Relaxed structures: W3Ge2Si4

In W3Ge2Si4, every W atom was replaced by Mo or Ta. Each began in the structure of W3Ge2Si4, and the atoms and the lattice relaxed within its symmetry.

W3Ge2Si4 (Fmm2), relaxed in r2SCAN (VASP):
{"group": "Fmm2", "cell": {"a": 4.6, "b": 13.795, "c": 7.925}, "sites": [["Ge", "8c", 0, 0.1671, 0.8339], ["Si", "4a", 0, 0, 0.337], ["Si", "4a", 0, 0, 0.6629], ["Si", "8c", 0, 0.1643, 0.1632], ["W", "4a", 0, 0, 0.0039], ["W", "8c", 0, 0.1654, 0.501]]}

Mo3Ge2Si4 (Fmm2), relaxed in PBEsol (GPAW):
{"group": "Fmm2", "cell": {"a": 4.568, "b": 13.705, "c": 7.946}, "sites": [["Ge", "8c", 0, 0.1671, 0.1657], ["Mo", "4a", 0, 0, 0.9965], ["Mo", "8c", 0, 0.1656, 0.4988], ["Si", "4a", 0, 0, 0.3375], ["Si", "4a", 0, 0, 0.6631], ["Si", "8c", 0, 0.1643, 0.8369]]}

Ta3Ge2Si4 (Fmm2), relaxed in PBEsol (GPAW):
{"group": "Fmm2", "cell": {"a": 4.66, "b": 13.963, "c": 8.268}, "sites": [["Ge", "8c", 0, 0.1671, 0.832], ["Si", "4a", 0, 0, 0.3336], ["Si", "4a", 0, 0, 0.6657], ["Si", "8c", 0, 0.1647, 0.1662], ["Ta", "4a", 0, 0, 0.0019], ["Ta", "8c", 0, 0.1659, 0.5012]]}

Ta3Ge2Si4 (Fmm2), held on the lattice of W3Ge2Si4, relaxed in r2SCAN (VASP):
{"group": "Fmm2", "cell": {"a": 4.597, "b": 13.79, "c": 7.922}, "sites": [["Ge", "8c", 0, 0.167, 0.8319], ["Si", "4a", 0, 0, 0.3331], ["Si", "4a", 0, 0, 0.666], ["Si", "8c", 0, 0.1646, 0.1672], ["Ta", "4a", 0, 0, 0.0014], ["Ta", "8c", 0, 0.1661, 0.5007]]}

Ta3Ge2Si4 (Fmm2), held on the lattice of W3Ge2Si4, relaxed in PBEsol (GPAW):
{"group": "Fmm2", "cell": {"a": 4.583, "b": 13.751, "c": 7.949}, "sites": [["Ge", "8c", 0, 0.167, 0.8318], ["Si", "4a", 0, 0, 0.333], ["Si", "4a", 0, 0, 0.6662], ["Si", "8c", 0, 0.1647, 0.1671], ["Ta", "4a", 0, 0, 0.0013], ["Ta", "8c", 0, 0.1661, 0.5008]]}
